Relaxed structures: Ba3Sr

In Ba3Sr, every Ba atom was replaced by Ca or In. Each began in the structure of Ba3Sr, and the atoms and the lattice relaxed within its symmetry.

Ca3Sr (P63/mmc), relaxed in PBEsol (VASP):
{"group": "P6_3/mmc", "cell": {"a": 7.853, "c": 6.517}, "sites": [["Ca", "6h", 0.1645, 0.3291, 0.25], ["Sr", "2d", "1/3", "2/3", 0.75]]}

In3Sr (P63/mmc), relaxed in PBEsol (VASP):
{"group": "P6_3/mmc", "cell": {"a": 7.109, "c": 5.017}, "sites": [["In", "6h", 0.1535, 0.307, 0.25], ["Sr", "2d", "1/3", "2/3", 0.75]]}

Ca3Sr (P63/mmc), held on the lattice of Ba3Sr, relaxed in PBEsol (VASP):
{"group": "P6_3/mmc", "cell": {"a": 8.623, "c": 7.094}, "sites": [["Ca", "6h", 0.1623, 0.3246, 0.25], ["Sr", "2d", "1/3", "2/3", 0.75]]}
